Relaxed structures: Cs2PtSSe

In Cs2PtSSe, a fraction x of the Se atoms was replaced by Te. Every composition used one cell of 10 atoms with 2 of these sites, and the atoms and the lattice relaxed.

Cs2PtSSe (Imm2), relaxed in LDA (our DFT code):
{"group": "Imm2", "cell": {"a": 3.714, "b": 10.277, "c": 7.394}, "sites": [["Cs", "4d", 0, 0.1922, 0.0016], ["Pt", "2a", 0, 0, 0.4792], ["S", "2b", 0, 0.5, 0.7825], ["Se", "2b", 0, 0.5, 0.1968]]}

Cs4Pt2S2TeSe (Cm), relaxed in LDA (our DFT code):
{"group": "Cm", "cell": {"a": 8.442, "b": 10.452, "c": 7.52, "beta": 116.59}, "sites": [["Cs", "4b", 0.4875, 0.3042, 0.9893], ["Cs", "4b", 0.4932, 0.3116, 0.5029], ["Pt", "2a", 0.0284, 0.5, 0.7676], ["Pt", "2a", 0.0308, 0.5, 0.2609], ["S", "2a", 0.2164, 0.5, 0.6089], ["S", "2a", 0.2262, 0.5, 0.1121], ["Se", "2a", 0.3147, 0, 0.9079], ["Te", "2a", 0.2986, 0, 0.3963]]}

Cs2PtSTe (Imm2), relaxed in HSE06 (our DFT code):
{"group": "Imm2", "cell": {"a": 3.864, "b": 11.035, "c": 7.997}, "sites": [["Cs", "4d", 0, 0.3109, 0.9832], ["Pt", "2b", 0, 0.5, 0.5359], ["S", "2a", 0, 0, 0.2198], ["Te", "2a", 0, 0, 0.8159]]}

Cs2PtSTe (Imm2), relaxed in PBEsol (VASP):
{"group": "Imm2", "cell": {"a": 3.844, "b": 10.843, "c": 7.8}, "sites": [["Cs", "4d", 0, 0.1903, 0.9838], ["Pt", "2a", 0, 0, 0.537], ["S", "2b", 0, 0.5, 0.2225], ["Te", "2b", 0, 0.5, 0.8112]]}

Cs2PtSTe (Imm2), relaxed in r2SCAN (our DFT code):
{"group": "Imm2", "cell": {"a": 3.868, "b": 11.007, "c": 7.989}, "sites": [["Cs", "4d", 0, 0.3096, 0.9844], ["Pt", "2b", 0, 0.5, 0.5352], ["S", "2a", 0, 0, 0.2207], ["Te", "2a", 0, 0, 0.8135]]}
